Relaxed structures: Mg2Cd5Te7

In Mg2Cd5Te7, one Te atom in 21 (site 6 of 7) was replaced by Cl, As or Sb. All runs used one cell of 42 atoms, in which the atoms and the lattice relaxed.

Cl substituting for Te (site 6 of 7) in Mg2Cd5Te7 (R3m), 1 in 21, relaxed in r2SCAN:
42
Lattice="-0.0019 -8.0105 0.0008 -6.9344 4.0036 -0.0016 2.3071 -1.332 -26.3175" pbc="T T T"
Te -2.292 -3.986 -25.363
Te -4.658 0.019 -25.364
Te -0.007 -0.028 -25.363
Cd -2.296 -3.991 -22.54
Cd -4.63 0.003 -22.542
Cd -0.004 -0.022 -22.54
Te -2.315 -6.67 -21.588
Te -4.63 -2.673 -21.589
Cl 0.003 -2.672 -21.57
Cd -4.626 -2.669 -18.755
Cd 0 -2.67 -18.768
Cd -2.314 1.335 -18.755
Te -0.005 -5.334 -17.839
Te -2.308 -1.338 -17.842
Te -4.63 2.669 -17.841
Mg -0.004 -5.331 -15.02
Mg -2.307 -1.338 -15.023
Mg -4.632 2.667 -15.022
Te -0.005 -8.003 -14.163
Te -2.321 -4.007 -14.164
Te -4.622 -0.002 -14.164
Cd -2.315 -4.005 -11.305
Cd -4.624 -0.001 -11.305
Cd -0.001 0.001 -11.305
Te -4.626 -2.67 -10.354
Te -0.003 -2.669 -10.355
Te -2.314 1.336 -10.354
Cd -4.625 -2.669 -7.516
Cd -0.003 -2.669 -7.517
Cd -2.314 1.334 -7.516
Te -0.004 -5.339 -6.551
Te -4.626 2.671 -6.552
Te -2.314 -1.334 -6.546
Mg -0.004 -5.339 -3.757
Mg -4.625 2.67 -3.759
Mg -2.314 -1.334 -3.748
Te -0.002 -8.007 -2.867
Te -2.316 -4.008 -2.868
Te -4.63 0.003 -2.867
Cd -6.913 -3.992 -0.031
Cd -2.314 -4.033 -0.03
Cd -4.649 0.013 -0.03

Cl substituting for Te (site 6 of 7) in Mg2Cd5Te7 (R3m), 1 in 21, relaxed in PBEsol:
42
Lattice="-0.0019 -7.949 0.0006 -6.8813 3.9729 -0.0012 2.2903 -1.3223 -26.0424" pbc="T T T"
Te -2.269 -3.954 -25.098
Te -4.624 0.02 -25.099
Te -0.005 -0.033 -25.098
Cd -2.292 -3.968 -22.31
Cd -4.582 -0.004 -22.312
Cd -0.004 -0.006 -22.31
Te -2.298 -6.619 -21.359
Te -4.595 -2.652 -21.36
Cl -0.002 -2.649 -21.393
Cd 0 -2.65 -18.6
Cd -4.591 -2.649 -18.548
Cd -2.296 1.325 -18.548
Te -0.005 -5.289 -17.679
Te -2.287 -1.33 -17.681
Te -4.599 2.646 -17.68
Mg -0.003 -5.288 -14.87
Mg -2.287 -1.33 -14.872
Mg -4.599 2.644 -14.871
Te -0.005 -7.94 -14.005
Te -2.304 -3.977 -14.006
Te -4.584 -0.003 -14.006
Cd -0.002 -7.948 -11.178
Cd -2.296 -3.975 -11.178
Cd -4.588 -0.001 -11.178
Te -4.59 -2.65 -10.246
Te -0.002 -2.649 -10.249
Te -2.295 1.325 -10.246
Cd -4.588 -2.649 -7.436
Cd -0.003 -2.649 -7.438
Cd -2.295 1.323 -7.436
Te -0.004 -5.299 -6.497
Te -2.296 -1.325 -6.489
Te -4.589 2.65 -6.498
Mg -0.003 -5.298 -3.714
Mg -2.296 -1.325 -3.702
Mg -4.589 2.649 -3.715
Te 0 -7.945 -2.815
Te -2.297 -3.979 -2.816
Te -4.594 0.002 -2.815
Cd -6.856 -3.959 -0.009
Cd -2.296 -4.007 -0.008
Cd -4.616 0.015 -0.008

As substituting for Te (site 6 of 7) in Mg2Cd5Te7 (R3m), 1 in 21, relaxed in r2SCAN:
42
Lattice="-0.001 -7.9759 0.0067 -6.9059 3.9871 -0.0135 2.2636 -1.3069 -26.25" pbc="T T T"
Cd -0.046 -5.28 -26.233
Cd -2.339 -1.309 -26.235
Cd 2.247 -1.308 -26.233
Te -0.048 -7.944 -25.267
Te -2.354 -3.963 -25.273
Te -4.652 0.027 -25.276
Cd -2.166 -3.872 -22.402
Cd -0.032 -0.176 -22.402
Cd -4.8 0.113 -22.4
Te -4.64 -2.639 -21.605
As -0.039 -2.637 -21.555
Te -2.337 1.35 -21.605
Cd -0.013 -2.651 -18.955
Cd -2.322 -6.635 -18.774
Cd -4.625 -2.649 -18.781
Te -0.022 -5.28 -17.812
Te -2.3 -1.331 -17.826
Te -4.647 2.658 -17.826
Mg -0.014 -5.303 -15.023
Mg -2.308 -1.326 -15.033
Mg -4.623 2.662 -15.036
Te -0.016 -7.963 -14.126
Te -2.321 -3.982 -14.133
Te -4.613 0.005 -14.141
Cd -0.015 -7.967 -11.291
Cd -2.318 -3.981 -11.298
Cd -4.616 0.006 -11.305
Te -4.62 -2.65 -10.326
Te -0.015 -2.65 -10.323
Te -2.317 1.338 -10.326
Cd -4.615 -2.653 -7.492
Cd -0.011 -2.652 -7.489
Cd -2.313 1.335 -7.492
Te -0.013 -5.309 -6.51
Te -2.314 -1.323 -6.515
Te -4.617 2.665 -6.523
Mg -0.009 -5.312 -3.703
Mg -2.311 -1.324 -3.707
Mg -4.613 2.663 -3.717
Te -0.01 -7.969 -2.827
Te -2.313 -3.983 -2.833
Te -4.616 0.006 -2.837

As substituting for Te (site 6 of 7) in Mg2Cd5Te7 (R3m), 1 in 21, relaxed in PBEsol:
42
Lattice="-0.0001 -7.9077 0.0061 -6.8482 3.9538 -0.0121 2.2482 -1.298 -26.0015" pbc="T T T"
Cd -0.038 -5.238 -25.969
Cd -2.312 -1.301 -25.972
Cd 2.234 -1.302 -25.969
Te -0.04 -7.879 -25.019
Te -2.327 -3.934 -25.026
Te -4.603 0.022 -25.028
Cd -2.151 -3.844 -22.186
Cd -0.029 -0.169 -22.186
Cd -4.752 0.108 -22.185
Te -4.597 -2.618 -21.411
As -0.033 -2.617 -21.358
Te -2.314 1.336 -21.411
Cd -0.015 -2.627 -18.777
Cd -4.586 -2.625 -18.615
Cd -2.302 1.33 -18.615
Te -0.021 -5.235 -17.667
Te -2.281 -1.319 -17.678
Te -4.608 2.636 -17.679
Mg -0.013 -5.259 -14.888
Mg -2.29 -1.314 -14.897
Mg -4.583 2.641 -14.9
Te -0.015 -7.896 -13.981
Te -2.301 -3.947 -13.987
Te -4.575 0.006 -13.994
Cd -0.013 -7.899 -11.177
Cd -2.297 -3.947 -11.183
Cd -4.577 0.007 -11.189
Te -4.58 -2.628 -10.228
Te -0.014 -2.628 -10.226
Te -2.297 1.326 -10.228
Cd -4.575 -2.63 -7.425
Cd -0.01 -2.63 -7.422
Cd -2.293 1.323 -7.425
Te -0.011 -5.265 -6.462
Te -2.294 -1.312 -6.466
Te -4.577 2.642 -6.474
Mg -0.006 -5.268 -3.667
Mg -2.289 -1.314 -3.67
Mg -4.572 2.639 -3.679
Te -0.006 -7.903 -2.782
Te -2.29 -3.951 -2.788
Te -4.574 0.005 -2.791

Sb substituting for Te (site 6 of 7) in Mg2Cd5Te7 (R3m), 1 in 21, spin-polarized, relaxed in r2SCAN:
42
Lattice="-0.0004 -7.9876 0.0014 -6.9169 3.9935 -0.0029 2.2976 -1.3265 -26.4362" pbc="T T T"
Te -0.011 -7.965 -25.512
Te -2.331 -3.996 -25.513
Te -4.611 -0.001 -25.514
Cd -2.251 -3.956 -22.664
Cd -0.006 -0.066 -22.664
Cd -4.676 0.037 -22.665
Te -4.618 -2.658 -21.714
Sb -0.008 -2.658 -21.66
Te -2.313 1.335 -21.714
Cd -4.615 -2.661 -18.863
Cd -0.001 -2.662 -18.898
Cd -2.309 1.333 -18.863
Te -4.612 -5.321 -17.872
Te -0.004 -5.327 -17.871
Te -2.312 -1.328 -17.875
Mg -4.609 -5.321 -15.076
Mg -0.003 -5.329 -15.074
Mg -2.312 -1.328 -15.077
Te -2.305 -3.99 -14.191
Te -4.617 0.003 -14.193
Te -0.003 -0.003 -14.191
Cd -2.308 -3.992 -11.351
Cd -4.615 0.002 -11.353
Cd -0.003 0.001 -11.351
Te -4.615 -2.661 -10.383
Te -0.003 -2.661 -10.379
Te -2.309 1.333 -10.383
Cd -2.308 -6.654 -7.548
Cd -4.615 -2.662 -7.55
Cd -0.001 -2.662 -7.546
Te -0.003 -5.324 -6.57
Te -2.309 -1.33 -6.576
Te -4.614 2.664 -6.573
Mg -0.003 -5.324 -3.769
Mg -2.309 -1.33 -3.776
Mg -4.614 2.664 -3.771
Te -2.309 -3.99 -2.893
Te -4.613 0.001 -2.893
Te -0.005 0 -2.893
Cd -2.309 -3.973 -0.049
Cd -4.598 -0.008 -0.048
Cd -0.02 -0.008 -0.049

Sb substituting for Te (site 6 of 7) in Mg2Cd5Te7 (R3m), 1 in 21, spin-polarized, relaxed in PBEsol:
42
Lattice="0.0001 -7.9254 0.0021 -6.8637 3.9627 -0.0042 2.276 -1.314 -26.1503" pbc="T T T"
Te -0.014 -7.901 -25.225
Te -2.316 -3.963 -25.227
Te -4.578 0.001 -25.227
Cd -2.242 -3.925 -22.403
Cd -0.01 -0.058 -22.403
Cd -4.639 0.036 -22.401
Te -4.586 -2.636 -21.494
Te -2.298 1.327 -21.494
Sb -0.012 -2.635 -21.448
Cd -4.583 -2.638 -18.681
Cd -0.004 -2.64 -18.705
Cd -2.295 1.325 -18.681
Te -4.579 -5.277 -17.709
Te -0.007 -5.284 -17.707
Te -2.297 -1.316 -17.712
Mg -4.574 -5.278 -14.925
Mg -0.004 -5.287 -14.923
Mg -2.297 -1.316 -14.927
Te -2.288 -3.957 -14.031
Te -4.584 0.005 -14.034
Te -0.005 -0.002 -14.031
Cd -2.292 -3.959 -11.223
Cd -4.581 0.003 -11.225
Cd -0.005 0.002 -11.223
Te -4.581 -2.639 -10.275
Te -0.005 -2.639 -10.27
Te -2.293 1.324 -10.275
Cd -2.291 -6.601 -7.468
Cd -4.581 -2.641 -7.47
Cd -0.002 -2.641 -7.465
Te -0.004 -5.282 -6.512
Te -2.292 -1.318 -6.52
Te -4.579 2.644 -6.516
Mg -0.002 -5.282 -3.719
Mg -2.291 -1.319 -3.729
Mg -4.578 2.643 -3.723
Te -2.29 -3.959 -2.841
Te -4.577 0.001 -2.841
Te -0.005 0 -2.841
Cd -2.29 -3.942 -0.024
Cd -4.562 -0.008 -0.024
Cd -0.019 -0.009 -0.024
